Relaxed structures: In5GaSe6

In a sheet of In5GaSe6, a fraction x of the In atoms was replaced by Al. Every composition used one cell of 12 atoms with 5 of these sites, and the atoms and the in-plane lattice relaxed.

A sheet of AlIn4GaSe6, relaxed in PBE (VASP):
12
Lattice="6.9227 -0.001 0 -3.4605 5.9957 0 0 0 18.2093" pbc="T T F"
Se 2.116 0.001 6.499
Se -1.057 1.833 6.499
Se 2.405 4.164 6.499
In 3.462 1.999 7.639
In 0.001 3.998 7.639
Ga 0.001 0.001 7.898
In 3.462 1.999 10.431
In 0.001 3.998 10.431
Al 0.001 0.001 10.486
Se 2.156 0.001 11.671
Se -1.077 1.868 11.671
Se 2.385 4.13 11.671

A sheet of Al3In2GaSe6, relaxed in PBE (VASP):
12
Lattice="6.7226 -0.001 0 -3.3604 5.8224 0 0 0 18.0643" pbc="T T F"
Se -1.024 1.886 6.489
Se 2.243 3.993 6.489
Se -1.215 5.768 6.489
Al 0.001 3.883 7.411
Ga 0.001 0.001 7.827
In 3.362 1.941 7.847
In 0.001 3.883 10.099
Al 0.001 0.001 10.39
Al 3.362 1.941 10.527
Se 2.175 0.059 11.535
Se 5.587 1.854 11.535
Se 2.326 3.911 11.535

A sheet of Al4InGaSe6, relaxed in PBE (VASP):
12
Lattice="6.6384 -0.001 0 -3.3184 5.7495 0 0 0 17.9917" pbc="T T F"
Se -1.054 1.91 6.512
Se 2.195 3.882 6.512
Se -1.137 5.71 6.512
Al 3.32 1.917 7.443
Al 0.001 3.834 7.687
Ga 0.001 0.001 7.843
In 3.32 1.917 10.102
Al 0.001 3.834 10.289
Al 0.001 0.001 10.395
Se -1.004 1.931 11.481
Se 2.152 3.915 11.481
Se -1.144 5.656 11.481

A sheet of Al5GaSe6, relaxed in PBE (VASP):
12
Lattice="6.5509 -0.0009 0 -3.2746 5.6737 0 0 0 17.9192" pbc="T T F"
Se 2.172 0.001 6.491
Se -1.085 1.882 6.491
Se 2.191 3.793 6.491
Al 3.276 1.892 7.614
Al 0.001 3.783 7.614
Ga 0.001 0.001 7.763
Al 3.276 1.892 10.198
Al 0.001 3.783 10.198
Al 0.001 0.001 10.285
Se 2.195 0.001 11.387
Se -1.096 1.902 11.387
Se 2.18 3.774 11.387
